Crystal record: Pd8GeSi7 (Cm)

This crystal was built from Ni8GeSi7 (Cm; itself made from NiSi by substitution) by replacing Ni by Pd.

PBEsol: plane-wave DFT (VASP), gave the structure
SevenNet-0: machine-learned potential, relaxed for itself

Computing times, on virtual CPUs of a shared server
Method | k-points | One run
PBEsol (VASP) | 6×6×7 | 3.3 min on 6 CPUs
r2SCAN (VASP) | 6×6×7 | 7.4 min on 12 CPUs
SevenNet-0 | n/a | under 1 s on 1 CPU
One run is the wall time to compute the 16-atom cell from scratch, at fixed geometry with those k-points, plus any analysis of its bands, orbitals and charges, which differs between methods.

The density of states is a broadened average over interpolated bands, and can be 20% or more from the value at the Fermi level itself.

The crystal is monoclinic (Cm). Its primitive cell in POSCAR format:
Pd8GeSi7
1.0
3.4516 -6.1113 0.0011
7.0164 -0.1819 0.0011
-0.003 0.0018 5.5671
Si Pd Ge
7 8 1
Direct
0.3389 0.3389 0.1773
0.1626 0.6614 0.8222
0.1612 0.1612 0.6762
0.3347 0.8395 0.3217
0.8368 0.8368 0.1769
0.6614 0.1626 0.8222
0.8395 0.3347 0.3217
0.0389 0.5247 0.4923
0.4694 0.4694 0.5047
0.9757 0.4658 0.9985
0.528 0.528 0.0106
0.5247 0.0389 0.4923
0.9689 0.9689 0.504
0.4658 0.9757 0.9985
0.0294 0.0294 0.0037
0.6642 0.6642 0.6775

Formation energy (eV/atom): PBEsol gives −0.607, SevenNet-0 gives −0.543
Volume per atom (Å³): PBEsol gives 14.70, SevenNet-0 gives 15.10
Bulk modulus (GPa): SevenNet-0 gives 129
Density of states within 0.4 eV of E_F (states/eV per atom): PBEsol gives 0.27

It has no band gap in PBEsol.

At 0 K, SevenNet-0 finds no imaginary vibration in a supercell of 32 atoms.